Relaxed structures: ZnTe

Shear strain was applied to ZnTe between [0001] and [1-100]. The strain is the decrease of the right angle between them, in hundredths of a radian. Only the atoms relaxed in the strained cells.

ZnTe (P63mc), relaxed in BEEF-vdW (VASP):
{"group": "P6_3mc", "cell": {"a": 4.391, "c": 7.242}, "sites": [["Te", "2b", "1/3", "2/3", 0.3791], ["Zn", "2b", "1/3", "2/3", 0.0059]]}

ZnTe (P63mc), relaxed in PBEsol+D3 (SIESTA):
{"group": "P6_3mc", "cell": {"a": 4.265, "c": 6.92}, "sites": [["Te", "2b", "1/3", "2/3", 0.3812], ["Zn", "2b", "1/3", "2/3", 0.0038]]}

ZnTe (P63mc), +1.12% shear strain between [0001] and [1-100], relaxed in r2SCAN (VASP):
{"group": "Cm", "cell": {"a": 7.471, "b": 4.313, "c": 7.096, "beta": 90.64}, "sites": [["Te", "2a", 0.1664, 0.5, 0.3793], ["Te", "2a", 0.3327, 0, 0.8793], ["Zn", "2a", 0.1669, 0.5, 0.0057], ["Zn", "2a", 0.334, 0, 0.5057]]}

ZnTe (P63mc), +1.12% shear strain between [0001] and [1-100], relaxed in PBEsol (VASP):
{"group": "Cm", "cell": {"a": 7.414, "b": 4.28, "c": 7.046, "beta": 90.64}, "sites": [["Te", "2a", 0.1662, 0.5, 0.3793], ["Te", "2a", 0.3328, 0, 0.8793], ["Zn", "2a", 0.1671, 0.5, 0.0057], ["Zn", "2a", 0.3338, 0, 0.5057]]}

ZnTe (P63mc), +1.12% shear strain between [0001] and [1-100], relaxed in BEEF-vdW (VASP):
{"group": "Cm", "cell": {"a": 7.606, "b": 4.391, "c": 7.241, "beta": 90.64}, "sites": [["Te", "2a", 0.1664, 0.5, 0.3791], ["Te", "2a", 0.3327, 0, 0.8791], ["Zn", "2a", 0.1669, 0.5, 0.0059], ["Zn", "2a", 0.334, 0, 0.5059]]}

ZnTe (P63mc), +1.12% shear strain between [0001] and [1-100], relaxed in PBEsol+D3 (SIESTA):
{"group": "Cm", "cell": {"a": 7.384, "b": 4.263, "c": 6.926, "beta": 90.64}, "sites": [["Te", "2a", 0.166, 0.5, 0.3811], ["Te", "2a", 0.3329, 0, 0.881], ["Zn", "2a", 0.1673, 0.5, 0.004], ["Zn", "2a", 0.3337, 0, 0.5039]]}

ZnTe (P63mc), +2.25% shear strain between [0001] and [1-100], relaxed in r2SCAN (VASP):
{"group": "Cm", "cell": {"a": 7.471, "b": 4.313, "c": 7.096, "beta": 91.29}, "sites": [["Te", "2a", 0.166, 0.5, 0.3794], ["Te", "2a", 0.3323, 0, 0.8794], ["Zn", "2a", 0.1674, 0.5, 0.0056], ["Zn", "2a", 0.3344, 0, 0.5057]]}

ZnTe (P63mc), +2.25% shear strain between [0001] and [1-100], relaxed in PBEsol (VASP):
{"group": "Cm", "cell": {"a": 7.414, "b": 4.28, "c": 7.046, "beta": 91.29}, "sites": [["Te", "2a", 0.1657, 0.5, 0.3793], ["Te", "2a", 0.3323, 0, 0.8793], ["Zn", "2a", 0.1676, 0.5, 0.0057], ["Zn", "2a", 0.3343, 0, 0.5057]]}

ZnTe (P63mc), +2.25% shear strain between [0001] and [1-100], relaxed in BEEF-vdW (VASP):
{"group": "Cm", "cell": {"a": 7.607, "b": 4.391, "c": 7.241, "beta": 91.29}, "sites": [["Te", "2a", 0.166, 0.5, 0.3791], ["Te", "2a", 0.3322, 0, 0.8791], ["Zn", "2a", 0.1674, 0.5, 0.0059], ["Zn", "2a", 0.3345, 0, 0.5059]]}

ZnTe (P63mc), +2.25% shear strain between [0001] and [1-100], relaxed in PBEsol+D3 (SIESTA):
{"group": "Cm", "cell": {"a": 7.384, "b": 4.263, "c": 6.926, "beta": 91.29}, "sites": [["Te", "2a", 0.1658, 0.5, 0.3811], ["Te", "2a", 0.3319, 0, 0.881], ["Zn", "2a", 0.1675, 0.5, 0.004], ["Zn", "2a", 0.3348, 0, 0.5039]]}

ZnTe (P63mc), +3.38% shear strain between [0001] and [1-100], relaxed in r2SCAN (VASP):
{"group": "Cm", "cell": {"a": 7.472, "b": 4.313, "c": 7.097, "beta": 91.94}, "sites": [["Te", "2a", 0.1657, 0.5, 0.3793], ["Te", "2a", 0.3316, 0, 0.8794], ["Zn", "2a", 0.1677, 0.5, 0.0055], ["Zn", "2a", 0.3349, 0, 0.5058]]}

ZnTe (P63mc), +3.38% shear strain between [0001] and [1-100], relaxed in PBEsol (VASP):
{"group": "Cm", "cell": {"a": 7.415, "b": 4.28, "c": 7.047, "beta": 91.94}, "sites": [["Te", "2a", 0.1654, 0.5, 0.3793], ["Te", "2a", 0.3317, 0, 0.8793], ["Zn", "2a", 0.168, 0.5, 0.0057], ["Zn", "2a", 0.3349, 0, 0.5057]]}

ZnTe (P63mc), +3.38% shear strain between [0001] and [1-100], relaxed in BEEF-vdW (VASP):
{"group": "Cm", "cell": {"a": 7.607, "b": 4.391, "c": 7.242, "beta": 91.94}, "sites": [["Te", "2a", 0.1657, 0.5, 0.3791], ["Te", "2a", 0.3316, 0, 0.8791], ["Zn", "2a", 0.1677, 0.5, 0.0059], ["Zn", "2a", 0.335, 0, 0.5059]]}

ZnTe (P63mc), +3.38% shear strain between [0001] and [1-100], relaxed in PBEsol+D3 (SIESTA):
{"group": "Cm", "cell": {"a": 7.385, "b": 4.263, "c": 6.927, "beta": 91.94}, "sites": [["Te", "2a", 0.1659, 0.5, 0.381], ["Te", "2a", 0.3308, 0, 0.881], ["Zn", "2a", 0.1674, 0.5, 0.004], ["Zn", "2a", 0.3359, 0, 0.504]]}
